Relaxed structures: ScZrIn

In ScZrIn, every Sc atom was replaced by Ti, Y or Hf. Each began in the structure of ScZrIn, and the atoms and the lattice relaxed within its symmetry.

ScZrIn (I4mm), relaxed in PBEsol (our DFT code):
{"group": "I4mm", "cell": {"a": 3.293, "c": 12.24}, "sites": [["In", "2a", 0, 0, 0.3346], ["Sc", "2a", 0, 0, 0.9989], ["Zr", "2a", 0, 0, 0.6688]]}

ScZrIn (I4mm), relaxed in N12 (VASP):
{"group": "I4mm", "cell": {"a": 3.294, "c": 12.337}, "sites": [["In", "2a", 0, 0, 0.3346], ["Sc", "2a", 0, 0, 0.9993], ["Zr", "2a", 0, 0, 0.6684]]}

ScZrIn (I4mm), relaxed in r2SCAN+SOC (our DFT code):
{"group": "I4mm", "cell": {"a": 3.361, "c": 12.16}, "sites": [["In", "2a", 0, 0, 0.335], ["Sc", "2a", 0, 0, 0.9989], ["Zr", "2a", 0, 0, 0.6684]]}

ScZrIn (I4mm), relaxed in HISS (our DFT code):
{"group": "I4mm", "cell": {"a": 3.342, "c": 12.309}, "sites": [["In", "2a", 0, 0, 0.3345], ["Sc", "2a", 0, 0, 0.0003], ["Zr", "2a", 0, 0, 0.6675]]}

ScZrIn (I4mm), relaxed in HSE06 (our DFT code):
{"group": "I4mm", "cell": {"a": 3.336, "c": 12.364}, "sites": [["In", "2a", 0, 0, 0.3343], ["Sc", "2a", 0, 0, 0.0004], ["Zr", "2a", 0, 0, 0.6676]]}

TiZrIn (I4mm), relaxed in PBEsol (our DFT code):
{"group": "I4mm", "cell": {"a": 3.393, "c": 10.465}, "sites": [["In", "2a", 0, 0, 0.3435], ["Ti", "2a", 0, 0, 0.9985], ["Zr", "2a", 0, 0, 0.6603]]}

TiZrIn (I4mm), relaxed in N12 (VASP):
{"group": "I4mm", "cell": {"a": 3.432, "c": 10.313}, "sites": [["In", "2a", 0, 0, 0.3447], ["Ti", "2a", 0, 0, 0.9971], ["Zr", "2a", 0, 0, 0.6605]]}

TiZrIn (I4mm), relaxed in r2SCAN+SOC (our DFT code):
{"group": "I4mm", "cell": {"a": 3.416, "c": 10.616}, "sites": [["In", "2a", 0, 0, 0.3439], ["Ti", "2a", 0, 0, 0.9977], ["Zr", "2a", 0, 0, 0.6607]]}

TiZrIn (I4mm), relaxed in HISS (our DFT code):
{"group": "I4mm", "cell": {"a": 3.373, "c": 10.737}, "sites": [["In", "2a", 0, 0, 0.344], ["Ti", "2a", 0, 0, 0.9973], ["Zr", "2a", 0, 0, 0.661]]}

TiZrIn (I4mm), relaxed in HSE06 (our DFT code):
{"group": "I4mm", "cell": {"a": 3.4, "c": 10.646}, "sites": [["In", "2a", 0, 0, 0.3439], ["Ti", "2a", 0, 0, 0.9979], ["Zr", "2a", 0, 0, 0.6605]]}

YZrIn (I4mm), relaxed in PBEsol (our DFT code):
{"group": "I4mm", "cell": {"a": 3.372, "c": 12.973}, "sites": [["In", "2a", 0, 0, 0.3276], ["Y", "2a", 0, 0, 0.9987], ["Zr", "2a", 0, 0, 0.676]]}

YZrIn (I4mm), relaxed in N12 (VASP):
{"group": "I4mm", "cell": {"a": 3.392, "c": 12.981}, "sites": [["In", "2a", 0, 0, 0.3274], ["Y", "2a", 0, 0, 0.9985], ["Zr", "2a", 0, 0, 0.6764]]}

YZrIn (I4mm), relaxed in r2SCAN+SOC (our DFT code):
{"group": "I4mm", "cell": {"a": 3.45, "c": 12.892}, "sites": [["In", "2a", 0, 0, 0.327], ["Y", "2a", 0, 0, 0.9988], ["Zr", "2a", 0, 0, 0.6764]]}

YZrIn (I4mm), relaxed in HISS (our DFT code):
{"group": "I4mm", "cell": {"a": 3.456, "c": 12.857}, "sites": [["In", "2a", 0, 0, 0.3271], ["Y", "2a", 0, 0, 0.9999], ["Zr", "2a", 0, 0, 0.6753]]}

YZrIn (I4mm), relaxed in HSE06 (our DFT code):
{"group": "I4mm", "cell": {"a": 3.449, "c": 12.902}, "sites": [["In", "2a", 0, 0, 0.327], ["Y", "2a", 0, 0, 0], ["Zr", "2a", 0, 0, 0.6753]]}

HfZrIn (I4mm), relaxed in PBEsol (our DFT code):
{"group": "I4mm", "cell": {"a": 3.057, "c": 13.863}, "sites": [["Hf", "2a", 0, 0, 0.0023], ["In", "2a", 0, 0, 0.3347], ["Zr", "2a", 0, 0, 0.6653]]}

HfZrIn (I4mm), relaxed in N12 (VASP):
{"group": "I4mm", "cell": {"a": 3.07, "c": 13.874}, "sites": [["Hf", "2a", 0, 0, 0.0027], ["In", "2a", 0, 0, 0.3349], ["Zr", "2a", 0, 0, 0.6647]]}

HfZrIn (I4mm), relaxed in r2SCAN+SOC (our DFT code):
{"group": "I4mm", "cell": {"a": 3.092, "c": 13.97}, "sites": [["Hf", "2a", 0, 0, 0.0025], ["In", "2a", 0, 0, 0.3351], ["Zr", "2a", 0, 0, 0.6646]]}

HfZrIn (I4mm), relaxed in HISS (our DFT code):
{"group": "I4mm", "cell": {"a": 3.133, "c": 13.704}, "sites": [["Hf", "2a", 0, 0, 0.0031], ["In", "2a", 0, 0, 0.3347], ["Zr", "2a", 0, 0, 0.6645]]}

HfZrIn (I4mm), relaxed in HSE06 (our DFT code):
{"group": "I4mm", "cell": {"a": 3.128, "c": 13.777}, "sites": [["Hf", "2a", 0, 0, 0.0031], ["In", "2a", 0, 0, 0.3345], ["Zr", "2a", 0, 0, 0.6646]]}

TiZrIn (I4mm), held on the lattice of ScZrIn, relaxed in r2SCAN (our DFT code):
{"group": "I4mm", "cell": {"a": 3.358, "c": 12.182}, "sites": [["In", "2a", 0, 0, 0.3436], ["Ti", "2a", 0, 0, 0.9992], ["Zr", "2a", 0, 0, 0.6595]]}

TiZrIn (I4mm), held on the lattice of ScZrIn, relaxed in PBEsol (our DFT code):
{"group": "I4mm", "cell": {"a": 3.293, "c": 12.239}, "sites": [["In", "2a", 0, 0, 0.3427], ["Ti", "2a", 0, 0, 0], ["Zr", "2a", 0, 0, 0.6596]]}

TiZrIn (I4mm), held on the lattice of ScZrIn, relaxed in N12 (VASP):
{"group": "I4mm", "cell": {"a": 3.298, "c": 12.305}, "sites": [["In", "2a", 0, 0, 0.3426], ["Ti", "2a", 0, 0, 0.0003], ["Zr", "2a", 0, 0, 0.6593]]}

TiZrIn (I4mm), held on the lattice of ScZrIn, relaxed in r2SCAN+SOC (our DFT code):
{"group": "I4mm", "cell": {"a": 3.359, "c": 12.168}, "sites": [["In", "2a", 0, 0, 0.3436], ["Ti", "2a", 0, 0, 0.9991], ["Zr", "2a", 0, 0, 0.6596]]}

TiZrIn (I4mm), held on the lattice of ScZrIn, relaxed in HISS (our DFT code):
{"group": "I4mm", "cell": {"a": 3.341, "c": 12.315}, "sites": [["In", "2a", 0, 0, 0.3436], ["Ti", "2a", 0, 0, 0.9992], ["Zr", "2a", 0, 0, 0.6595]]}

TiZrIn (I4mm), held on the lattice of ScZrIn, relaxed in HSE06 (our DFT code):
{"group": "I4mm", "cell": {"a": 3.336, "c": 12.364}, "sites": [["In", "2a", 0, 0, 0.3432], ["Ti", "2a", 0, 0, 0.9998], ["Zr", "2a", 0, 0, 0.6592]]}
